Relaxed structures from a DFT study of a vacancy on In's site in In2O3 (Ia-3); C2-symmetric In site

They can include metastable forms, forms that only their symmetry keeps from distorting, and reference structures, such as a clean host or a free molecule. Many lattices were held, and may come from another functional.

A supercell with the defect (31 In and 48 O atoms, charge -3), relaxed in r2SCAN:
79
Lattice="0 0 -10.1756 0 10.1756 0 10.1756 0 0" pbc="T T T"
In 7.613 2.188 -10.163
In 2.56 2.881 -10.165
In 0.008 5.09 -10.164
In 7.606 7.295 -10.151
In 5.069 5.111 -10.146
In 2.561 8.037 -10.083
In 0.026 10.17 -10.131
In 5.055 10.16 -10.116
O 3.818 1.476 -9.368
O 6.509 3.74 -9.209
O 1.444 6.391 -9.206
O 8.685 8.842 -9.196
O 4.285 8.554 -8.991
O 9.201 1.445 -8.827
O 0.961 3.65 -8.83
O 6.097 6.477 -8.792
O 1.273 9.147 -8.801
O 6.462 0.964 -8.739
O 3.733 4.161 -8.739
O 8.854 6.067 -8.739
In 5.043 2.497 -7.971
In 0.033 7.669 -7.98
In 7.977 0.003 -7.623
In 2.188 5.091 -7.623
In 7.298 5.091 -7.623
In 0.033 2.513 -7.267
In 5.043 7.685 -7.277
O 6.096 3.705 -6.455
O 8.854 4.115 -6.508
O 3.734 6.021 -6.507
O 6.462 9.218 -6.507
O 1.274 1.036 -6.446
O 0.962 6.532 -6.416
O 9.201 8.738 -6.42
O 4.286 1.63 -6.256
O 8.685 1.341 -6.052
O 1.444 3.791 -6.04
O 6.51 6.442 -6.038
O 3.819 8.705 -5.879
In 2.561 2.146 -5.163
In 0.026 0.012 -5.116
In 5.054 0.022 -5.131
In 7.606 2.886 -5.096
In 0.008 5.092 -5.083
In 5.069 5.071 -5.1
In 2.561 7.301 -5.082
In 7.613 7.995 -5.084
O 6.517 1.348 -4.092
O 3.638 3.735 -4.105
O 8.746 6.438 -4.107
O 1.411 8.827 -4.115
O 0.963 1.43 -3.703
O 9.194 3.668 -3.733
O 6.426 4.118 -3.657
O 4.134 6.479 -3.715
O 6.075 8.758 -3.721
O 8.836 9.222 -3.668
O 3.73 0.967 -3.626
O 1.342 6.065 -3.649
In 5.063 2.526 -2.885
In 10.172 7.648 -2.887
In 2.184 0.003 -2.535
In 7.282 0.003 -2.536
In 2.897 5.091 -2.535
In 7.964 5.091 -2.535
In 10.172 2.535 -2.184
In 5.062 7.656 -2.186
O 8.836 0.96 -1.403
O 4.133 3.703 -1.356
O 1.342 4.117 -1.421
O 6.426 6.064 -1.414
O 0.963 8.752 -1.368
O 3.73 9.215 -1.446
O 6.075 1.424 -1.35
O 9.195 6.514 -1.338
O 1.411 1.355 -0.956
O 8.746 3.745 -0.964
O 3.639 6.447 -0.966
O 6.518 8.834 -0.979

A supercell with the defect (63 In and 96 O atoms, charge -3), relaxed in r2SCAN:
159
Lattice="-10.1756 -10.1756 0 -10.1756 0 -10.1756 0 -10.1756 -10.1756" pbc="T T T"
In -15.263 -15.267 -20.344
O -11.682 -11.502 -19.377
O -14.29 -13.827 -19.007
O -16.613 -16.175 -18.922
In -13.056 -15.257 -17.818
In -12.388 -10.176 -17.807
In -15.257 -12.719 -17.457
In -10.145 -7.666 -17.456
O -16.607 -14.275 -16.688
O -13.94 -11.14 -16.689
O -14.252 -16.637 -16.639
O -11.17 -11.618 -16.603
O -8.911 -9.138 -16.623
O -16.058 -18.718 -16.426
O -18.899 -16.554 -16.23
O -13.838 -13.907 -16.228
O -11.682 -8.85 -16.238
In -12.739 -17.462 -15.278
In -20.34 -15.269 -15.267
In -15.28 -15.286 -15.278
In -10.175 -15.258 -15.262
In -17.8 -13.063 -15.26
In -12.722 -12.366 -15.262
In -15.266 -10.174 -15.255
In -10.153 -10.166 -15.296
In -7.616 -8.032 -15.348
O -13.814 -19.007 -14.278
O -16.714 -16.604 -14.28
O -11.609 -13.92 -14.285
O -8.768 -11.533 -14.274
O -13.853 -8.829 -14.289
O -11.153 -16.689 -13.921
O -16.224 -13.83 -13.928
O -14.299 -11.603 -13.92
O -9.205 -8.754 -13.877
O -11.147 -6.512 -13.917
O -13.929 -16.234 -13.839
O -19.006 -14.288 -13.836
O -8.831 -14.295 -13.835
O -11.521 -11.136 -13.843
O -6.431 -9.217 -13.802
In -15.286 -17.824 -13.086
In -10.182 -12.713 -13.065
In -17.457 -15.264 -12.72
In -12.389 -15.263 -12.72
In -13.064 -10.177 -12.712
In -7.982 -10.172 -12.727
In -2.888 -10.175 -12.727
In -12.372 -5.088 -12.72
In -10.182 -17.814 -12.373
In -15.286 -12.703 -12.354
In -5.086 -12.715 -12.392
In -10.169 -7.636 -12.371
O -11.522 -19.391 -11.596
O -8.831 -16.232 -11.604
O -13.929 -14.292 -11.6
O -19.38 -11.597 -11.562
O -16.607 -11.134 -11.637
O -6.442 -11.149 -11.595
O -11.509 -9.207 -11.593
O -8.83 -6.064 -11.603
O -11.153 -13.838 -11.519
O -9.209 -11.607 -11.51
O -14.265 -8.756 -11.535
O -4.123 -8.747 -11.519
O -6.048 -6.521 -11.511
O -11.147 -3.664 -11.523
O -11.609 -16.608 -11.154
O -16.714 -13.923 -11.159
O -13.814 -11.519 -11.161
O -3.677 -11.522 -11.15
O -6.508 -13.906 -11.138
O -8.741 -8.838 -11.12
O -11.594 -6.435 -11.141
In -7.619 -17.473 -10.169
In -10.175 -15.269 -10.177
In -12.74 -13.065 -10.161
In -7.628 -12.375 -10.176
In -10.171 -10.175 -10.173
In -5.09 -10.177 -10.184
In -12.733 -7.981 -10.171
In -2.547 -7.985 -10.177
In -7.625 -7.288 -10.179
In -10.164 -5.082 -10.172
In -5.104 -5.065 -10.162
In -12.722 -2.882 -10.174
In -17.792 -12.32 -10.092
In -15.291 -10.192 -10.117
In -10.153 -0.01 -10.143
O -16.519 -8.689 -9.381
O -8.753 -13.911 -9.211
O -11.587 -11.53 -9.208
O -6.517 -8.84 -9.204
O -13.834 -6.426 -9.212
O -3.662 -6.444 -9.211
O -8.724 -3.797 -9.209
O -16.057 -11.811 -9.013
O -9.213 -16.685 -8.839
O -14.253 -13.889 -8.8
O -6.056 -11.604 -8.827
O -3.764 -9.211 -8.751
O -11.123 -8.752 -8.829
O -0.995 -8.733 -8.836
O -9.201 -6.534 -8.831
O -6.431 -6.077 -8.751
O -8.91 -1.038 -8.816
O -11.504 -14.298 -8.747
O -8.823 -11.146 -8.746
O -13.867 -9.209 -8.747
O -11.509 -4.107 -8.75
In -10.172 -12.721 -7.979
In -15.308 -7.68 -7.97
In -5.082 -7.632 -7.981
In -10.145 -2.51 -7.983
In -7.979 -15.26 -7.632
In -12.359 -10.176 -7.632
In -7.28 -10.176 -7.632
In -7.979 -5.091 -7.632
In -2.88 -5.094 -7.621
In -10.172 -7.631 -7.284
In -5.133 -2.496 -7.293
O -13.867 -11.142 -6.517
O -8.823 -9.206 -6.518
O -11.503 -6.053 -6.517
O -1.333 -6.069 -6.514
O -6.438 -4.176 -6.518
O -9.201 -13.817 -6.432
O -11.122 -11.6 -6.434
O -6.056 -8.748 -6.436
O -4.114 -6.523 -6.432
O -9.213 -3.665 -6.424
O -6.517 -11.512 -6.059
O -11.587 -8.822 -6.055
O -8.752 -6.44 -6.053
O -3.659 -3.75 -6.052
O -6.343 -1.487 -5.881
In -12.733 -12.37 -5.093
In -15.291 -10.159 -5.146
In -10.171 -10.176 -5.09
In -7.628 -7.977 -5.087
In -2.546 -7.293 -5.09
In -5.087 -5.084 -5.095
In -7.619 -2.878 -5.094
O -8.741 -11.513 -4.143
O -6.507 -6.446 -4.126
O -1.419 -3.741 -4.122
O -9.21 -8.744 -3.753
O -11.509 -11.144 -3.671
O -6.442 -9.202 -3.668
O -3.736 -6.06 -3.664
O -6.049 -3.705 -3.714
O -4.089 -1.419 -3.728
In -10.169 -12.715 -2.892
In -5.086 -7.636 -2.872
In -7.982 -10.179 -2.536
In -7.282 -5.088 -2.544
O -6.049 -6.471 -1.374
O -3.737 -4.116 -1.424
O -8.768 -8.818 -0.989

A supercell with the defect (31 In and 48 O atoms, charge -3), relaxed in HSE06:
79
Lattice="0 0 -10.1514 0 10.1514 0 10.1514 0 0" pbc="T T T"
In 7.598 2.177 -10.147
In 2.559 2.873 -10.15
In 0.013 5.074 -10.148
In 5.063 5.094 -10.131
In 7.592 7.272 -10.136
In 2.559 8.011 -10.069
In 0.027 10.141 -10.118
In 5.046 10.13 -10.099
O 3.826 1.48 -9.366
O 6.499 3.726 -9.192
O 1.444 6.369 -9.19
O 8.664 8.815 -9.18
O 4.276 8.53 -8.975
O 9.182 1.436 -8.814
O 0.966 3.637 -8.817
O 6.089 6.456 -8.781
O 1.263 9.108 -8.802
O 6.452 0.958 -8.728
O 3.728 4.148 -8.729
O 8.837 6.049 -8.728
In 5.036 2.487 -7.961
In 0.033 7.645 -7.969
In 7.963 0 -7.614
In 2.188 5.076 -7.613
In 7.282 5.076 -7.613
In 0.033 2.506 -7.258
In 5.035 7.665 -7.266
O 8.837 4.103 -6.5
O 3.729 6.004 -6.498
O 6.452 9.193 -6.498
O 1.264 1.044 -6.425
O 6.089 3.695 -6.446
O 0.966 6.514 -6.41
O 9.181 8.716 -6.414
O 4.277 1.623 -6.252
O 8.665 1.336 -6.048
O 1.444 3.783 -6.036
O 6.5 6.425 -6.034
O 3.826 8.671 -5.861
In 2.559 2.14 -5.158
In 0.027 0.01 -5.11
In 5.046 0.021 -5.128
In 7.592 2.879 -5.091
In 0.013 5.077 -5.079
In 5.063 5.058 -5.096
In 2.559 7.279 -5.077
In 7.598 7.975 -5.08
O 6.504 1.344 -4.089
O 3.638 3.724 -4.102
O 8.731 6.421 -4.104
O 1.409 8.802 -4.114
O 0.964 1.421 -3.697
O 9.176 3.658 -3.732
O 6.418 4.105 -3.657
O 1.345 6.048 -3.65
O 4.127 6.459 -3.712
O 6.068 8.735 -3.718
O 8.818 9.195 -3.668
O 3.723 0.966 -3.625
In 5.056 2.517 -2.887
In 0.001 7.626 -2.891
In 2.181 0 -2.538
In 7.266 0 -2.538
In 2.897 5.076 -2.538
In 7.953 5.076 -2.538
In 0.001 2.525 -2.185
In 5.055 7.634 -2.188
O 3.723 9.186 -1.451
O 8.818 0.956 -1.408
O 6.069 1.416 -1.357
O 4.127 3.692 -1.364
O 1.345 4.103 -1.425
O 6.418 6.046 -1.418
O 0.964 8.73 -1.379
O 9.176 6.493 -1.344
O 1.41 1.349 -0.961
O 8.731 3.731 -0.972
O 3.638 6.427 -0.974
O 6.504 8.808 -0.987

A supercell with the defect (31 In and 48 O atoms, charge -3), relaxed in PBEsol:
79
Lattice="0 0 -10.1698 0 10.1698 0 10.1698 0 0" pbc="T T T"
In 7.612 2.181 -10.165
In 2.566 2.877 -10.168
In 0.013 5.083 -10.166
In 7.606 7.285 -10.155
In 5.072 5.105 -10.149
In 2.563 8.029 -10.088
In 0.029 10.159 -10.134
In 5.054 10.152 -10.12
O 3.809 1.464 -9.356
O 6.508 3.734 -9.209
O 1.446 6.386 -9.208
O 8.686 8.832 -9.198
O 4.291 8.541 -9
O 9.199 1.438 -8.829
O 0.967 3.643 -8.832
O 6.099 6.468 -8.796
O 1.283 9.144 -8.799
O 6.459 0.961 -8.744
O 3.736 4.153 -8.743
O 8.854 6.061 -8.744
In 5.044 2.493 -7.975
In 0.037 7.662 -7.988
In 7.977 0 -7.628
In 2.189 5.085 -7.627
In 7.298 5.085 -7.627
In 0.037 2.507 -7.267
In 5.044 7.676 -7.281
O 1.284 1.027 -6.455
O 6.098 3.701 -6.459
O 8.854 4.108 -6.511
O 3.737 6.017 -6.512
O 6.459 9.209 -6.511
O 0.968 6.526 -6.422
O 9.198 8.732 -6.426
O 4.293 1.632 -6.253
O 8.687 1.338 -6.057
O 1.447 3.784 -6.045
O 6.509 6.436 -6.045
O 3.81 8.706 -5.899
In 2.563 2.142 -5.165
In 0.029 0.011 -5.122
In 5.054 0.017 -5.135
In 7.606 2.884 -5.1
In 0.013 5.087 -5.089
In 5.072 5.065 -5.106
In 2.566 7.293 -5.087
In 7.612 7.989 -5.09
O 6.517 1.343 -4.096
O 3.642 3.731 -4.11
O 8.746 6.432 -4.113
O 1.412 8.82 -4.12
O 0.968 1.427 -3.711
O 9.193 3.665 -3.739
O 6.427 4.112 -3.664
O 1.347 6.06 -3.658
O 4.136 6.474 -3.722
O 6.073 8.752 -3.729
O 8.835 9.213 -3.677
O 3.731 0.964 -3.634
In 5.065 2.522 -2.895
In 0 7.64 -2.897
In 2.183 0 -2.542
In 7.28 0 -2.543
In 2.902 5.085 -2.542
In 7.967 5.085 -2.543
In 0 2.53 -2.189
In 5.065 7.648 -2.189
O 3.731 9.206 -1.451
O 8.835 0.957 -1.408
O 6.074 1.417 -1.356
O 4.135 3.696 -1.363
O 1.347 4.11 -1.427
O 6.427 6.058 -1.421
O 0.968 8.743 -1.374
O 9.193 6.505 -1.346
O 1.413 1.35 -0.964
O 8.746 3.738 -0.973
O 3.643 6.439 -0.975
O 6.517 8.826 -0.988
